Computed properties of MgScTiS4 (Imma)

The starting structure is Materials Project mp-1246436.

How was it computed?
r2SCAN: meta-GGA DFT (our DFT code), gave the structure
PBEsol: plane-wave DFT (our DFT code), relaxed for itself
SevenNet-0: machine-learned potential, relaxed for itself

Computing times, on virtual CPUs of a shared AMD EPYC server
Method | k-points | One run
r2SCAN (our DFT code) | 6×6×6 | 98 s on 6 CPUs
r2SCAN (GPAW) | 6×6×6 | not given
PBEsol (our DFT code) | 6×6×6 | 87 s on 2 CPUs
r2SCAN (our DFT code, second run) | 6×6×6 | 2.8 min on 2 CPUs
HSE06 (our DFT code) | 3×3×3 | 3.2 min on 2 CPUs
SevenNet-0 | n/a | under 1 s on 1 CPU
PBEsol+DMFT (w2dynamics) | 6×6×6 | not given
One run is the wall time to compute the 14-atom cell from scratch, at fixed geometry with those k-points, plus any analysis of its bands, orbitals and charges, which differs between methods. DMFT's k-points and times are for primitive cells, which can have fewer atoms, and one run covers its bands and all the iterations of its loop.

r2SCAN tends to overstate a metal's moments. The formation energy's elemental references include the S8 molecule. The density of states is a broadened average over interpolated bands, and can be 20% or more from the value at the Fermi level itself. Bulk MgScTiS4 was computed with parallel spins. At its relaxed geometry under PBEsol, the lower of two antiparallel starts ends within 15 meV per magnetic atom, so the true order is left open. That test may not hold for r2SCAN, which finds much larger moments.

What does the calculation predict?
Formation energy (eV/atom): r2SCAN gives −1.843, PBEsol gives −1.605, SevenNet-0 gives −1.560
Bulk modulus (GPa): PBEsol gives 74, SevenNet-0 gives 68
Density of states within 0.4 eV of E_F (states/eV per atom): r2SCAN gives 0.25, PBEsol gives 0.48
Shear modulus (GPa): PBEsol gives 23, SevenNet-0 gives 21

What is known of its stability?
At 0 K, SevenNet-0 finds no imaginary vibration at the zone centre.

Where are the atoms?
data_MgScTiS4
_symmetry_space_group_name_H-M 'Imma'
_symmetry_Int_Tables_number 74
_cell_length_a 7.376
_cell_length_b 7.49
_cell_length_c 10.532
_cell_angle_alpha 90
_cell_angle_beta 90
_cell_angle_gamma 90
loop_
_atom_site_label
_atom_site_fract_x
_atom_site_fract_y
_atom_site_fract_z
Mg1 0 0.25 0.6261
S1 0 0.0211 0.2452
S2 0.2381 0.25 0.0125
Sc1 0 0 0
Ti1 0.25 0.25 0.25